Relaxed structures: Mo

Films of Mo with (001) faces were cut to different thicknesses. Each has the bulk's composition, and bare surfaces. The in-plane lattice was held at the bulk's, and all atoms relaxed.

The (001) surface of Mo (Im-3m), 6.3 Å film, relaxed in PBE (VASP):
4
Lattice="3.1615 0 0 0 3.1615 0 0 0 17.737" pbc="T T F"
Mo 1.581 1.581 6.661
Mo 0 0 8.005
Mo 1.581 1.581 9.732
Mo 0 0 11.076

The (001) surface of Mo (Im-3m), 9.5 Å film, relaxed in PBE (VASP):
6
Lattice="3.1615 0 0 0 3.1615 0 0 0 20.895" pbc="T T F"
Mo 1.581 1.581 6.655
Mo 0 0 8.029
Mo 1.581 1.581 9.691
Mo 0 0 11.204
Mo 1.581 1.581 12.866
Mo 0 0 14.24

The (001) surface of Mo (Im-3m), 12.6 Å film, relaxed in PBE (VASP):
8
Lattice="3.1615 0 0 0 3.1615 0 0 0 24.053" pbc="T T F"
Mo 1.581 1.581 6.653
Mo 0 0 8.025
Mo 1.581 1.581 9.693
Mo 0 0 11.206
Mo 1.581 1.581 12.847
Mo 0 0 14.36
Mo 1.581 1.581 16.028
Mo 0 0 17.4

The (001) surface of Mo (Im-3m), 15.8 Å film, relaxed in PBE (VASP):
10
Lattice="3.1615 0 0 0 3.1615 0 0 0 27.211" pbc="T T F"
Mo 1.581 1.581 6.649
Mo 0 0 8.023
Mo 1.581 1.581 9.679
Mo 0 0 11.21
Mo 1.581 1.581 12.841
Mo 0 0 14.37
Mo 1.581 1.581 16.001
Mo 0 0 17.532
Mo 1.581 1.581 19.188
Mo 0 0 20.562
